Relaxed structures: Co5Ni2

The outermost plane of Co on both faces of a (001) film of Co5Ni2 was replaced by Fe, Cu or Ru. The film has 14 atoms in its cell. They relaxed, at the in-plane lattice that an earlier step gave it.

A (001) film of Co5Ni2, about 11 Å thick ({210} on the underlying cubic axes), spin-polarized, relaxed in PBEsol:
14
Lattice="3.4861 0 0 -1.7431 3.8574 0 0 0 23.0509" pbc="T T F"
Co 0 1.597 6.656
Ni 1.743 0.035 7.29
Co 1.743 2.356 7.996
Co 0 0.791 8.814
Co 0 3.124 9.608
Ni 1.743 1.579 10.354
Co 0 0.032 11.153
Co 0 2.364 11.898
Ni 1.743 0.816 12.697
Co 1.743 3.129 13.443
Co 0 1.605 14.236
Co 1.743 0.039 15.055
Ni 1.743 2.36 15.761
Co 0 0.799 16.395

A (001) film of Co5Ni2, about 11 Å thick ({210} on the underlying cubic axes), spin-polarized, relaxed in r2SCAN:
14
Lattice="3.4861 0 0 -1.7431 3.8574 0 0 0 23.0509" pbc="T T F"
Co 0 1.535 6.573
Ni 0 3.842 7.202
Co 1.743 2.326 7.969
Co 0 0.788 8.768
Co 0 3.12 9.58
Ni 1.743 1.573 10.352
Co 0 0.039 11.129
Co 0 2.356 11.922
Ni 1.743 0.822 12.699
Co 1.743 3.133 13.471
Co 0 1.608 14.283
Co 1.743 0.069 15.082
Ni 1.743 2.41 15.849
Co 0 0.861 16.478

A (001) film of Co5Ni2, about 11 Å thick ({210} on the underlying cubic axes), with Fe for the outermost Co, spin-polarized, relaxed in PBEsol:
14
Lattice="3.4861 0 0 -1.7431 3.8574 0 0 0 22.7388" pbc="T T F"
Fe 0 1.571 6.46
Ni 1.743 0.036 7.141
Co 1.743 2.365 7.865
Co 0 0.801 8.667
Co 0 3.125 9.451
Ni 1.743 1.583 10.198
Co 0 0.033 10.991
Co 0 2.362 11.748
Ni 1.743 0.812 12.541
Co 1.743 3.128 13.288
Co 0 1.595 14.071
Co 1.743 0.031 14.874
Ni 1.743 2.359 15.598
Fe 0 0.825 16.279

A (001) film of Co5Ni2, about 11 Å thick ({210} on the underlying cubic axes), with Fe for the outermost Co, spin-polarized, relaxed in r2SCAN:
14
Lattice="3.4861 0 0 -1.7431 3.8574 0 0 0 22.7388" pbc="T T F"
Fe 0 1.445 6.343
Ni 0 3.834 7.062
Co 1.743 2.336 7.81
Co 0 0.805 8.625
Co 0 3.121 9.416
Ni 1.743 1.577 10.198
Co 0 0.038 10.969
Co 0 2.357 11.77
Ni 1.743 0.819 12.54
Co 1.743 3.132 13.323
Co 0 1.59 14.114
Co 1.743 0.059 14.928
Ni 1.743 2.419 15.677
Fe 0 0.95 16.396

A (001) film of Co5Ni2, about 11 Å thick ({210} on the underlying cubic axes), with Cu for the outermost Co, spin-polarized, relaxed in PBEsol:
14
Lattice="3.4861 0 0 -1.7431 3.8574 0 0 0 22.7388" pbc="T T F"
Cu 0 1.557 6.365
Ni 1.743 0.023 7.164
Co 1.743 2.347 7.88
Co 0 0.777 8.67
Co 0 3.093 9.431
Ni 1.743 1.573 10.204
Co 0 0.035 10.982
Co 0 2.361 11.756
Ni 1.743 0.822 12.535
Co 1.743 3.16 13.308
Co 0 1.618 14.069
Co 1.743 0.049 14.859
Ni 1.743 2.373 15.575
Cu 0 0.838 16.374

A (001) film of Co5Ni2, about 11 Å thick ({210} on the underlying cubic axes), with Cu for the outermost Co, spin-polarized, relaxed in r2SCAN:
14
Lattice="3.4861 0 0 -1.7431 3.8574 0 0 0 22.7388" pbc="T T F"
Cu 0 1.526 6.284
Ni 0 3.85 7.098
Co 1.743 2.327 7.821
Co 0 0.765 8.621
Co 0 3.081 9.406
Ni 1.743 1.56 10.198
Co 0 0.034 10.968
Co 0 2.361 11.771
Ni 1.743 0.836 12.54
Co 1.743 3.172 13.333
Co 0 1.63 14.118
Co 1.743 0.068 14.917
Ni 1.743 2.403 15.64
Cu 0 0.869 16.454

A (001) film of Co5Ni2, about 11 Å thick ({210} on the underlying cubic axes), with Ru for the outermost Co, spin-polarized, relaxed in PBEsol:
14
Lattice="3.4861 0 0 -1.7431 3.8574 0 0 0 22.7388" pbc="T T F"
Ru 0 1.568 6.362
Ni 1.743 0.013 7.096
Co 1.743 2.35 7.862
Co 0 0.79 8.66
Co 0 3.125 9.456
Ni 1.743 1.582 10.196
Co 0 0.032 10.997
Co 0 2.363 11.742
Ni 1.743 0.813 12.543
Co 1.743 3.128 13.283
Co 0 1.605 14.078
Co 1.743 0.046 14.877
Ni 1.743 2.382 15.643
Ru 0 0.827 16.377

A (001) film of Co5Ni2, about 11 Å thick ({210} on the underlying cubic axes), with Ru for the outermost Co, spin-polarized, relaxed in r2SCAN:
14
Lattice="3.4861 0 0 -1.7431 3.8574 0 0 0 22.7388" pbc="T T F"
Ru 0 1.48 6.225
Ni 0 3.818 7.018
Co 1.743 2.329 7.819
Co 0 0.793 8.612
Co 0 3.121 9.414
Ni 1.743 1.574 10.198
Co 0 0.04 10.967
Co 0 2.356 11.772
Ni 1.743 0.821 12.541
Co 1.743 3.132 13.325
Co 0 1.602 14.127
Co 1.743 0.066 14.92
Ni 1.743 2.435 15.72
Ru 0 0.915 16.514
